Relaxed structures: KCl

In KCl, one K atom in 16 was replaced by Cu, Cs or Ba. All runs used one cell of 32 atoms, in which the atoms and the lattice relaxed.

Cu substituting for K in KCl (Fm-3m), 1 in 16, relaxed in r2SCAN (VASP):
32
Lattice="-6.205 6.3087 6.3087 -6.2101 6.228 -6.233 -6.2101 -6.233 6.228" pbc="T T T"
Cl -9.312 3.123 -3.113
K -6.207 6.261 -0.101
Cl -10.118 0.032 0.024
Cl -2.25 0.028 0.02
K -9.337 3.107 0.017
Cl -6.208 3.052 -0.04
K -3.078 3.091 0.019
Cl -9.312 6.237 -0.005
Cl -12.412 2.97 0.077
K -9.406 9.412 0.055
Cu -12.408 0.552 0.545
Cl -6.206 6.265 2.899
Cl -6.208 -0.032 3.045
Cl -12.412 0.085 2.962
Cl -9.312 -3.106 3.115
K -9.337 0.025 3.1
K -3.078 0.027 3.084
Cl -15.508 3.153 3.145
Cl -9.321 3.154 3.147
K -12.412 9.459 3.067
K -12.414 3.176 3.168
K -6.205 3.203 3.196
Cl -12.419 6.289 3.231
K -9.219 6.294 3.187
Cl -9.312 0.002 6.23
K -6.207 -0.093 6.254
Cl -6.206 2.907 6.258
Cl -12.419 3.239 6.282
K -9.219 3.194 6.286
K -12.518 6.301 6.294
K -9.406 0.063 9.405
K -12.412 3.075 9.452

Cu substituting for K in KCl (Fm-3m), 1 in 16, relaxed in PBEsol (VASP):
32
Lattice="-6.1668 6.2799 6.2799 -6.1691 6.1829 -6.1852 -6.1691 -6.1852 6.1829" pbc="T T T"
Cl -9.253 3.103 -3.088
K -6.168 6.223 -0.099
Cl -10.113 0.035 0.027
Cl -2.2 0.033 0.025
Cl -6.168 3.025 -0.038
K -9.278 3.081 0.026
K -3.057 3.073 0.027
Cl -9.252 6.194 0.001
Cl -12.334 2.951 0.098
K -9.353 9.356 0.071
Cu -12.329 0.596 0.588
Cl -12.334 0.105 2.944
Cl -6.168 6.23 2.864
Cl -6.168 -0.031 3.018
Cl -9.253 -3.081 3.095
K -9.278 0.033 3.073
K -3.057 0.034 3.065
Cl -15.41 3.144 3.137
Cl -9.262 3.145 3.138
K -12.335 9.412 3.054
K -12.336 3.171 3.164
K -6.167 3.191 3.184
Cl -12.338 6.26 3.229
K -9.153 6.262 3.17
K -6.168 -0.092 6.216
Cl -9.252 0.008 6.187
Cl -6.168 2.872 6.222
Cl -12.338 3.237 6.253
K -9.153 3.178 6.255
K -12.38 6.272 6.265
K -9.353 0.078 9.349
K -12.335 3.061 9.405

Cu substituting for K in KCl (Fm-3m), 1 in 16, relaxed in LDA (SIESTA):
32
Lattice="-6.0015 6.0866 6.0866 -6.0208 6.0119 -6.0309 -6.0208 -6.0309 6.0119" pbc="T T T"
Cl -9.023 3.006 -3.015
K -6.012 6.041 -0.097
Cl -9.706 0.005 -0.002
Cl -6.013 2.945 -0.036
K -2.977 2.94 0.012
K -9.041 3.006 0.005
Cl -9.022 6.019 -0.027
K -9.104 9.063 0.04
Cl -12.012 2.855 0.056
Cu -11.965 0.537 0.53
Cl -12.012 0.063 2.848
Cl -6.01 6.053 2.826
Cl -6.013 -0.029 2.938
K -2.977 0.019 2.933
Cl -9.023 -3.008 2.999
K -9.041 0.012 2.999
Cl -15.018 3.025 3.018
Cl -9.029 3.032 3.025
K -12.015 9.129 2.962
K -12.024 3.058 3.051
K -6.004 3.088 3.081
Cl -12.039 6.071 3.099
K -8.948 6.07 3.076
K -6.012 -0.09 6.034
Cl -9.022 -0.02 6.012
Cl -6.01 2.833 6.046
Cl -12.039 3.106 6.064
K -8.948 3.083 6.063
K -12.386 6.071 6.064
Cl -8.125 6.075 6.068
K -9.104 0.047 9.056
K -12.015 2.969 9.122

Cs substituting for K in KCl (Fm-3m), 1 in 16, relaxed in r2SCAN (VASP):
{"group": "Im-3m", "cell": {"a": 12.69}, "sites": [["Cl", "8c", 0.25, 0.25, 0.25], ["Cl", "12d", 0, 0.25, 0.5], ["Cl", "12e", 0, 0, 0.2617], ["Cs", "2a", 0, 0, 0], ["K", "6b", 0, 0, 0.5], ["K", "24h", 0, 0.2517, 0.2517]]}

Cs substituting for K in KCl (Fm-3m), 1 in 16, relaxed in PBEsol (VASP):
{"group": "Im-3m", "cell": {"a": 12.597}, "sites": [["Cl", "8c", 0.25, 0.25, 0.25], ["Cl", "12d", 0, 0.25, 0.5], ["Cl", "12e", 0, 0, 0.2609], ["Cs", "2a", 0, 0, 0], ["K", "6b", 0, 0, 0.5], ["K", "24h", 0, 0.2517, 0.2517]]}

Cs substituting for K in KCl (Fm-3m), 1 in 16, relaxed in LDA (SIESTA):
{"group": "Im-3m", "cell": {"a": 12.274}, "sites": [["Cl", "8c", 0.25, 0.25, 0.25], ["Cl", "12d", 0, 0.25, 0.5], ["Cl", "12e", 0, 0, 0.2615], ["Cs", "2a", 0, 0, 0], ["K", "6b", 0, 0, 0.5], ["K", "24h", 0, 0.2516, 0.2516]]}

Ba substituting for K in KCl (Fm-3m), 1 in 16, relaxed in r2SCAN (VASP):
{"group": "Im-3m", "cell": {"a": 12.729}, "sites": [["Ba", "2a", 0, 0, 0], ["Cl", "8c", 0.25, 0.25, 0.25], ["Cl", "12d", 0, 0.25, 0.5], ["Cl", "12e", 0, 0, 0.2431], ["K", "6b", 0, 0, 0.5], ["K", "24h", 0, 0.2534, 0.2534]]}

Ba substituting for K in KCl (Fm-3m), 1 in 16, relaxed in PBEsol (VASP):
{"group": "Im-3m", "cell": {"a": 12.643}, "sites": [["Ba", "2a", 0, 0, 0], ["Cl", "8c", 0.25, 0.25, 0.25], ["Cl", "12d", 0, 0.25, 0.5], ["Cl", "12e", 0, 0, 0.2414], ["K", "6b", 0, 0, 0.5], ["K", "24h", 0, 0.2533, 0.2533]]}

Ba substituting for K in KCl (Fm-3m), 1 in 16, relaxed in LDA (SIESTA):
{"group": "Im-3m", "cell": {"a": 12.323}, "sites": [["Ba", "2a", 0, 0, 0], ["Cl", "8c", 0.25, 0.25, 0.25], ["Cl", "12d", 0, 0.25, 0.5], ["Cl", "12e", 0, 0, 0.246], ["K", "6b", 0, 0, 0.5], ["K", "24h", 0, 0.2533, 0.2533]]}
